Relaxed structures: HfGa7

In HfGa7, one Ga atom in 28 (next to 12 Ga) was replaced by Si, Sn or Pb. All runs used one cell of 32 atoms, in which the atoms and the lattice relaxed.

HfGa7 (Fm-3m), relaxed in PBEsol (GPAW):
{"group": "Fm-3m", "cell": {"a": 8.216}, "sites": [["Ga", "4b", 0, 0, 0.5], ["Ga", "24d", 0, 0.25, 0.25], ["Hf", "4a", 0, 0, 0]]}

Si substituting for Ga (next to 12 Ga) in HfGa7 (Fm-3m), 1 in 28, relaxed in r2SCAN (VASP):
{"group": "Pm-3m", "cell": {"a": 8.202}, "sites": [["Ga", "3d", 0, 0, 0.5], ["Ga", "12i", 0, 0.2501, 0.2501], ["Ga", "12j", 0.254, 0.254, 0.5], ["Hf", "1a", 0, 0, 0], ["Hf", "3c", 0, 0.5, 0.5], ["Si", "1b", 0.5, 0.5, 0.5]]}

Si substituting for Ga (next to 12 Ga) in HfGa7 (Fm-3m), 1 in 28, relaxed in PBEsol (GPAW):
{"group": "Pm-3m", "cell": {"a": 8.201}, "sites": [["Ga", "3d", 0, 0, 0.5], ["Ga", "12i", 0, 0.2502, 0.2502], ["Ga", "12j", 0.2536, 0.2536, 0.5], ["Hf", "1a", 0, 0, 0], ["Hf", "3c", 0, 0.5, 0.5], ["Si", "1b", 0.5, 0.5, 0.5]]}

Sn substituting for Ga (next to 12 Ga) in HfGa7 (Fm-3m), 1 in 28, relaxed in r2SCAN (VASP):
{"group": "Pm-3m", "cell": {"a": 8.259}, "sites": [["Ga", "3d", 0, 0, 0.5], ["Ga", "12i", 0, 0.2491, 0.2491], ["Ga", "12j", 0.2419, 0.2419, 0.5], ["Hf", "1a", 0, 0, 0], ["Hf", "3c", 0, 0.5, 0.5], ["Sn", "1b", 0.5, 0.5, 0.5]]}

Sn substituting for Ga (next to 12 Ga) in HfGa7 (Fm-3m), 1 in 28, relaxed in PBEsol (GPAW):
{"group": "Pm-3m", "cell": {"a": 8.253}, "sites": [["Ga", "3d", 0, 0, 0.5], ["Ga", "12i", 0, 0.2491, 0.2491], ["Ga", "12j", 0.2434, 0.2434, 0.5], ["Hf", "1a", 0, 0, 0], ["Hf", "3c", 0, 0.5, 0.5], ["Sn", "1b", 0.5, 0.5, 0.5]]}

Pb substituting for Ga (next to 12 Ga) in HfGa7 (Fm-3m), 1 in 28, relaxed in r2SCAN (VASP):
{"group": "Pm-3m", "cell": {"a": 8.28}, "sites": [["Ga", "3d", 0, 0, 0.5], ["Ga", "12i", 0, 0.2486, 0.2486], ["Ga", "12j", 0.2371, 0.2371, 0.5], ["Hf", "1a", 0, 0, 0], ["Hf", "3c", 0, 0.5, 0.5], ["Pb", "1b", 0.5, 0.5, 0.5]]}

Pb substituting for Ga (next to 12 Ga) in HfGa7 (Fm-3m), 1 in 28, relaxed in PBEsol (GPAW):
{"group": "Pm-3m", "cell": {"a": 8.272}, "sites": [["Ga", "3d", 0, 0, 0.5], ["Ga", "12i", 0, 0.2486, 0.2486], ["Ga", "12j", 0.2399, 0.2399, 0.5], ["Hf", "1a", 0, 0, 0], ["Hf", "3c", 0, 0.5, 0.5], ["Pb", "1b", 0.5, 0.5, 0.5]]}
